Relaxed structures: Ge

In pure Ge, a fraction x of the Ge atoms was replaced by Si. Every composition used one cell of 12 atoms, and the atoms and the lattice relaxed.

Ge (P43212), relaxed in LDA (CP2K):
{"group": "P4_32_12", "cell": {"a": 5.86, "c": 6.925}, "sites": [["Ge", "4a", 0.0877, 0.0877, 0], ["Ge", "8b", 0.1295, 0.6709, 0.0017]]}

SiGe (P21), relaxed in LDA (CP2K):
{"group": "P2_1", "cell": {"a": 5.736, "b": 6.774, "c": 5.746, "beta": 90.07}, "sites": [["Ge", "2a", 0.0842, 0.504, 0.9184], ["Ge", "2a", 0.3758, 0.2498, 0.8316], ["Ge", "2a", 0.4182, 0.2524, 0.4086], ["Si", "2a", 0.122, 0.4961, 0.3357], ["Si", "2a", 0.1642, 0.746, 0.6225], ["Si", "2a", 0.3303, 0.0017, 0.1281]]}

Si5Ge (P21), relaxed in r2SCAN (our DFT code):
{"group": "P2_1", "cell": {"a": 5.72, "b": 5.72, "c": 6.871, "beta": 90.4}, "sites": [["Ge", "2a", 0.1716, 0.5805, 0.3749], ["Si", "2a", 0.0825, 0.877, 0.135], ["Si", "2a", 0.1264, 0.1615, 0.3866], ["Si", "2a", 0.3306, 0.4211, 0.8752], ["Si", "2a", 0.3748, 0.8346, 0.8899], ["Si", "2a", 0.4092, 0.1253, 0.6414]]}

Si5Ge (P21), relaxed in PBEsol (our DFT code):
{"group": "P2_1", "cell": {"a": 5.687, "b": 5.687, "c": 6.753, "beta": 90.41}, "sites": [["Ge", "2a", 0.1675, 0.5851, 0.3753], ["Si", "2a", 0.08, 0.8744, 0.1232], ["Si", "2a", 0.1245, 0.1635, 0.375], ["Si", "2a", 0.3345, 0.4173, 0.875], ["Si", "2a", 0.3777, 0.8322, 0.8792], ["Si", "2a", 0.4108, 0.1275, 0.6311]]}
